Relaxed structures: Ba2ZnAsBi

Biaxial strain was applied to Ba2ZnAsBi in the (010) plane. Positive strain is tensile. Indices refer to the conventional cell of the ordered crystal (P21/m). The atoms and the rest of the lattice relaxed, so that the only stress is the imposed one.

Ba2ZnAsBi (P21/m), -1% biaxial strain in the (010) plane, relaxed in HSE06 (VASP):
{"group": "P2_1/m", "cell": {"a": 7.919, "b": 4.729, "c": 10.012, "beta": 106.7}, "sites": [["As", "2e", 0.1711, 0.25, 0.1742], ["Ba", "2e", 0.1959, 0.75, 0.3965], ["Ba", "2e", 0.2344, 0.75, 0.9694], ["Bi", "2e", 0.3203, 0.25, 0.6967], ["Zn", "2e", 0.4825, 0.25, 0.263]]}

Ba2ZnAsBi (P21/m), -1% biaxial strain in the (010) plane, relaxed in PBEsol (VASP):
{"group": "P2_1/m", "cell": {"a": 7.721, "b": 4.695, "c": 9.81, "beta": 106.03}, "sites": [["As", "2e", 0.1646, 0.25, 0.1715], ["Ba", "2e", 0.1962, 0.75, 0.3978], ["Ba", "2e", 0.2428, 0.75, 0.9697], ["Bi", "2e", 0.3214, 0.25, 0.6938], ["Zn", "2e", 0.4795, 0.25, 0.2668]]}

Ba2ZnAsBi (P21/m), -1% biaxial strain in the (010) plane, relaxed in r2SCAN (VASP):
{"group": "P2_1/m", "cell": {"a": 7.86, "b": 4.738, "c": 10.028, "beta": 106.7}, "sites": [["As", "2e", 0.172, 0.25, 0.174], ["Ba", "2e", 0.1989, 0.75, 0.3974], ["Ba", "2e", 0.237, 0.75, 0.9692], ["Bi", "2e", 0.3192, 0.25, 0.6965], ["Zn", "2e", 0.4836, 0.25, 0.2625]]}

Ba2ZnAsBi (P21/m), -2% biaxial strain in the (010) plane, relaxed in HSE06 (VASP):
{"group": "P2_1/m", "cell": {"a": 7.839, "b": 4.753, "c": 9.911, "beta": 106.7}, "sites": [["As", "2e", 0.1691, 0.25, 0.1736], ["Ba", "2e", 0.1931, 0.75, 0.396], ["Ba", "2e", 0.238, 0.75, 0.9707], ["Bi", "2e", 0.3203, 0.25, 0.6957], ["Zn", "2e", 0.4824, 0.25, 0.2655]]}

Ba2ZnAsBi (P21/m), -2% biaxial strain in the (010) plane, relaxed in PBEsol (VASP):
{"group": "P2_1/m", "cell": {"a": 7.643, "b": 4.721, "c": 9.711, "beta": 106.03}, "sites": [["As", "2e", 0.163, 0.25, 0.1701], ["Ba", "2e", 0.1933, 0.75, 0.3967], ["Ba", "2e", 0.2466, 0.75, 0.9707], ["Bi", "2e", 0.3213, 0.25, 0.6921], ["Zn", "2e", 0.4796, 0.25, 0.2696]]}

Ba2ZnAsBi (P21/m), -2% biaxial strain in the (010) plane, relaxed in r2SCAN (VASP):
{"group": "P2_1/m", "cell": {"a": 7.781, "b": 4.762, "c": 9.927, "beta": 106.7}, "sites": [["As", "2e", 0.1699, 0.25, 0.1734], ["Ba", "2e", 0.1969, 0.75, 0.3971], ["Ba", "2e", 0.2404, 0.75, 0.9704], ["Bi", "2e", 0.3191, 0.25, 0.6958], ["Zn", "2e", 0.4832, 0.25, 0.2639]]}

Ba2ZnAsBi (P21/m), -3% biaxial strain in the (010) plane, relaxed in HSE06 (VASP):
{"group": "P2_1/m", "cell": {"a": 7.759, "b": 4.779, "c": 9.81, "beta": 106.7}, "sites": [["As", "2e", 0.1674, 0.25, 0.1724], ["Ba", "2e", 0.1906, 0.75, 0.395], ["Ba", "2e", 0.2415, 0.75, 0.9716], ["Bi", "2e", 0.3204, 0.25, 0.6942], ["Zn", "2e", 0.4823, 0.25, 0.2679]]}

Ba2ZnAsBi (P21/m), -3% biaxial strain in the (010) plane, relaxed in PBEsol (VASP):
{"group": "P2_1/m", "cell": {"a": 7.565, "b": 4.749, "c": 9.612, "beta": 106.03}, "sites": [["As", "2e", 0.1617, 0.25, 0.1676], ["Ba", "2e", 0.1904, 0.75, 0.3949], ["Ba", "2e", 0.2507, 0.75, 0.971], ["Bi", "2e", 0.3213, 0.25, 0.6895], ["Zn", "2e", 0.4797, 0.25, 0.2728]]}

Ba2ZnAsBi (P21/m), -3% biaxial strain in the (010) plane, relaxed in r2SCAN (VASP):
{"group": "P2_1/m", "cell": {"a": 7.702, "b": 4.789, "c": 9.826, "beta": 106.7}, "sites": [["As", "2e", 0.169, 0.25, 0.1722], ["Ba", "2e", 0.1947, 0.75, 0.396], ["Ba", "2e", 0.2438, 0.75, 0.9711], ["Bi", "2e", 0.3185, 0.25, 0.6942], ["Zn", "2e", 0.4842, 0.25, 0.2666]]}

Ba2ZnAsBi (P21/m), -3% biaxial strain in the (010) plane, other dimensions held, relaxed in HSE06 (VASP):
{"group": "P2_1/m", "cell": {"a": 7.759, "b": 4.707, "c": 9.81, "beta": 106.7}, "sites": [["As", "2e", 0.1666, 0.25, 0.1724], ["Ba", "2e", 0.1899, 0.75, 0.3962], ["Ba", "2e", 0.2417, 0.75, 0.9708], ["Bi", "2e", 0.3201, 0.25, 0.6946], ["Zn", "2e", 0.4814, 0.25, 0.268]]}

Ba2ZnAsBi (P21/m), -3% biaxial strain in the (010) plane, other dimensions held, relaxed in PBEsol (VASP):
{"group": "P2_1/m", "cell": {"a": 7.565, "b": 4.67, "c": 9.612, "beta": 106.03}, "sites": [["As", "2e", 0.1602, 0.25, 0.168], ["Ba", "2e", 0.1895, 0.75, 0.3965], ["Ba", "2e", 0.2511, 0.75, 0.9706], ["Bi", "2e", 0.3211, 0.25, 0.6904], ["Zn", "2e", 0.4781, 0.25, 0.2725]]}

Ba2ZnAsBi (P21/m), -3% biaxial strain in the (010) plane, other dimensions held, relaxed in r2SCAN (VASP):
{"group": "P2_1/m", "cell": {"a": 7.702, "b": 4.714, "c": 9.826, "beta": 106.7}, "sites": [["As", "2e", 0.168, 0.25, 0.1722], ["Ba", "2e", 0.1938, 0.75, 0.3972], ["Ba", "2e", 0.244, 0.75, 0.9704], ["Bi", "2e", 0.3183, 0.25, 0.6945], ["Zn", "2e", 0.483, 0.25, 0.2664]]}
